Relaxed structures: Rh2MoO6

One point defect at a time was put into Rh2MoO6: O vacancy (site 2 of 2); O interstitial. The perfect cell has 36 atoms. Its lattice was held, and the atoms relaxed.

A neutral O vacancy (site 2 of 2) in Rh2MoO6 (P42/mnm), 36-atom cell, relaxed in r2SCAN:
35
Lattice="-4.609 4.609 0 -4.609 -4.609 0 4.609 0 9.075" pbc="T T T"
O -6.013 -1.404 0.008
Mo -4.618 -0.009 0.002
O -3.23 1.379 0.019
O -1.447 -1.447 0.07
Mo -0.076 -0.076 0.079
O -3.782 -0.982 1.43
O -5.591 0.827 1.43
O -0.945 0.938 1.419
O -3.671 3.664 1.419
Rh -2.506 -2.506 1.542
Rh -2.301 2.308 1.54
Rh 0.25 0.25 2.877
Rh -4.596 0.013 3.005
O -1.661 -1.661 3.089
O -5.985 -1.376 3.089
O -3.209 1.4 3.132
O -3.654 -0.918 4.54
O 1.048 -0.766 4.45
O -5.527 0.955 4.54
O -0.766 1.048 4.45
Mo -2.266 2.343 4.51
Mo -2.156 -2.156 4.712
O -3.198 1.411 5.924
Rh 0.087 0.087 6.013
O 1.437 1.437 5.954
O -1.417 3.192 6.004
O -1.309 -1.309 6.068
Rh -4.62 -0.011 6.068
O -0.928 -3.774 7.645
Rh -2.301 -2.301 7.582
O -3.774 -0.928 7.645
O 0.896 -0.89 7.633
O -0.89 0.896 7.633
Rh -2.336 2.273 7.557
O -3.297 1.312 9.017

A neutral O vacancy (site 2 of 2) in Rh2MoO6 (P42/mnm), 36-atom cell, relaxed in PBEsol:
35
Lattice="-4.5949 4.5949 0 -4.5949 -4.5949 0 4.5949 0 9.0087" pbc="T T T"
O -5.994 -1.399 0.005
Mo -4.596 -0.001 0.006
O -3.211 1.384 0.02
O -1.443 -1.443 0.072
Mo -0.072 -0.072 0.094
O -3.764 -0.991 1.429
O -5.586 0.831 1.429
O -0.952 0.953 1.423
O -3.642 3.643 1.423
Rh -2.496 -2.496 1.531
Rh -2.287 2.308 1.537
Rh 0.228 0.228 2.845
Rh -4.582 0.013 2.975
O -1.654 -1.654 3.055
O -5.957 -1.362 3.064
O -3.206 1.389 3.089
O 1.028 -0.767 4.409
O -0.767 1.028 4.409
O -3.647 -0.906 4.509
O -5.5 0.948 4.509
Mo -2.268 2.327 4.474
Mo -2.158 -2.158 4.68
O -3.195 1.4 5.895
O 1.419 1.419 5.918
O -1.299 -1.299 6.03
Rh -4.607 -0.012 6.03
Rh 0.079 0.079 5.973
O -1.404 3.191 5.962
Rh -2.29 -2.29 7.516
Rh -2.325 2.269 7.493
O -0.928 -3.754 7.587
O -3.754 -0.928 7.587
O 0.904 -0.887 7.566
O -0.887 0.904 7.566
O -3.28 1.315 8.948

A neutral O interstitial in Rh2MoO6 (P42/mnm), 36-atom cell, relaxed in r2SCAN:
37
Lattice="-4.609 4.609 0 -4.609 -4.609 0 4.609 0 9.075" pbc="T T T"
O -6.026 -1.388 0.019
Mo -0.062 -0.023 0.048
O -3.261 1.402 0.02
O -3.289 -3.272 0.135
O -1.475 -1.373 0.074
Mo -4.695 0.072 0.06
O -3.735 -0.893 1.417
O -0.965 0.917 1.421
O -3.724 3.666 1.428
O -5.602 0.938 1.476
Rh -2.315 2.331 1.531
Rh -2.374 -2.296 1.598
Rh -4.593 0.032 2.992
Rh -0.039 0.014 2.992
O -1.352 -1.429 3.097
O -5.997 -1.35 3.081
O -3.239 1.466 3.111
O -3.257 -3.218 3.173
Mo -2.25 -2.327 4.527
O 0.86 -0.864 4.515
O -3.492 -0.796 4.452
O -5.451 0.926 4.548
O -1.017 0.877 4.497
Mo -2.345 2.364 4.487
O -0.803 3.038 5.707
O 1.381 1.435 5.946
O -1.41 -1.426 5.989
Rh -4.374 0.049 5.999
O -3.192 1.547 6.032
Rh -0.07 0.048 6.056
O -2.003 3.491 6.252
O -0.823 -3.762 7.619
Rh -2.299 -2.319 7.565
O -3.66 -0.885 7.658
O 0.731 -0.86 7.697
O -0.985 0.942 7.682
Rh -2.506 2.333 7.687

A neutral O interstitial in Rh2MoO6 (P42/mnm), 36-atom cell, relaxed in PBEsol:
37
Lattice="-4.5949 4.5949 0 -4.5949 -4.5949 0 4.5949 0 9.0087" pbc="T T T"
O -6.001 -1.395 0.02
O -3.241 1.402 0.021
O -3.277 -3.261 0.142
O -1.467 -1.384 0.079
Mo -0.055 -0.038 0.054
Mo -4.671 0.067 0.075
O -3.705 -0.902 1.423
O -0.976 0.918 1.418
O -3.699 3.648 1.437
O -5.599 0.945 1.477
Rh -2.302 2.321 1.529
Rh -2.365 -2.293 1.6
O -5.967 -1.334 3.044
Rh -4.578 0.035 2.955
Rh -0.044 0.014 2.961
O -3.264 -3.217 3.136
O -1.342 -1.413 3.066
O -3.244 1.454 3.073
O -3.484 -0.785 4.414
Mo -2.337 2.364 4.443
Mo -2.252 -2.322 4.491
O 0.854 -0.852 4.483
O -5.431 0.921 4.508
O -1.012 0.877 4.464
O -0.789 3.04 5.666
O -1.4 -1.412 5.949
O 1.369 1.424 5.918
Rh -4.364 0.061 5.955
Rh -0.076 0.051 6.02
O -3.192 1.547 5.996
O -2.001 3.468 6.206
O -0.832 -3.748 7.55
Rh -2.284 -2.315 7.502
O -3.642 -0.878 7.59
O 0.731 -0.855 7.631
O -0.991 0.941 7.62
Rh -2.501 2.318 7.634
